Relaxed structures from a DFT study of Sb on Ge's site in GeTe (R3m)

They can include metastable forms and reference structures, such as a clean host or a free molecule. Learned potentials proposed many of the starting structures, and made any amorphous part.

A periodic cell (Ge24SbTe25, charge -1), relaxed in DD-RSH-CAM:
50
Lattice="0 0 -10.8076 10.4285 6.0209 -3.6025 0 -12.0418 -3.6025" pbc="T T T"
Te 10.416 -3.583 -16.496
Ge 8.322 -4.866 -14.47
Ge 10.423 -1.204 -14.464
Te 2.106 -6.024 -12.96
Te 4.191 -2.383 -12.958
Te 6.278 1.224 -12.956
Te 6.243 -6.046 -12.904
Te 8.373 -2.393 -12.946
Te 4.13 -9.654 -12.839
Te 8.211 4.741 -12.717
Ge 6.274 3.621 -10.975
Ge 4.197 -7.249 -10.934
Ge 2.075 -3.631 -10.886
Ge 6.2 -3.608 -10.924
Ge 4.135 0.015 -10.86
Ge 8.318 -0.001 -10.893
Ge 10.375 3.618 -10.869
Te 4.205 -4.811 -9.355
Te 8.38 -4.776 -9.405
Te 6.269 -1.186 -9.357
Te 2.117 -8.427 -9.318
Te 6.253 -8.429 -9.33
Te 0.015 -4.784 -9.337
Te 2.103 -1.229 -9.291
Te 8.314 2.41 -9.301
Ge 0.058 -9.64 -7.379
Ge 2.158 1.246 -7.351
Ge 8.358 4.825 -7.352
Ge 6.289 -6.056 -7.268
Ge 2.079 -6.032 -7.276
Ge 4.171 -2.416 -7.261
Ge 8.325 -2.414 -7.285
Ge 6.25 1.238 -7.332
Ge 10.408 1.151 -7.321
Te 0.029 -7.22 -5.755
Te 4.197 -7.219 -5.752
Te 8.367 0.023 -5.754
Te 2.113 -3.59 -5.744
Te 6.295 -3.613 -5.733
Te -0.001 -0.002 -5.702
Te 4.189 0.024 -5.718
Ge 2.113 -1.151 -3.778
Ge 4.168 2.404 -3.782
Sb 10.366 5.985 -3.826
Ge 2.079 -8.472 -3.657
Ge 4.156 -4.836 -3.689
Ge 6.243 -1.203 -3.675
Ge 8.328 2.453 -3.668
Te 0.056 -2.395 -2.201
Te 2.109 1.217 -2.156
